Computed properties of Al3B5Sb8 (P3m1)

Al3B5Sb8 was modelled from Al3B5N8 (P3m1; itself made from BN by substitution) by replacing N by Sb.

How was it computed?
PBE+D3(BJ): plane-wave DFT, gave the structure

Computing times, on virtual CPUs of a shared Intel Xeon (Granite Rapids) server
Method | k-points | One run
PBE+D3(BJ) | 9×9×1 | 78 s on 1 CPU
r2SCAN | 9×9×1 | 1.9 min on 2 CPUs
One run is the wall time to compute the 16-atom cell from scratch, at fixed geometry with those k-points, plus any analysis of its bands, orbitals and charges, which differs between methods.

An atom moved by 1.3 Å as the cell relaxed, so its bonds may not be those that it was built with. The cell's proportions changed by 40% as it relaxed. A machine-learned potential finds that this structure, once disturbed, distorts and gains at least 85 meV per atom. The density of states is a broadened average over interpolated bands, and can be 20% or more from the value at the Fermi level itself.

Where are the atoms?
data_Al3B5Sb8
_symmetry_space_group_name_H-M 'P3m1'
_symmetry_Int_Tables_number 156
_cell_length_a 3.696
_cell_length_b 3.696
_cell_length_c 26.857
_cell_angle_alpha 90
_cell_angle_beta 90
_cell_angle_gamma 120
loop_
_atom_site_label
_atom_site_fract_x
_atom_site_fract_y
_atom_site_fract_z
B1 0 0 0.0816
B2 0 0 0.4098
B3 0 0 0.3474
B4 0 0 0.5707
B5 0 0 0.9195
Sb1 0.6667 0.3333 0.0547
Sb2 0.3333 0.6667 0.2218
Sb3 0.6667 0.3333 0.3162
Sb4 0.3333 0.6667 0.4438
Sb5 0.6667 0.3333 0.5433
Sb6 0.3333 0.6667 0.709
Sb7 0.6667 0.3333 0.846
Sb8 0.3333 0.6667 0.9524
Al1 0 0 0.1587
Al2 0 0 0.6476
Al3 0 0 0.7774

What is known of its stability?
In PBE+D3(BJ) it is unstable against its elements.

What does the calculation predict?
Property | PBE+D3(BJ)
Formation energy (eV/atom) | 0.425
Volume per atom (Å³) | 19.85
Density of states within 0.4 eV of E_F (states/eV per atom) | 0.38

It has no band gap in PBE+D3(BJ).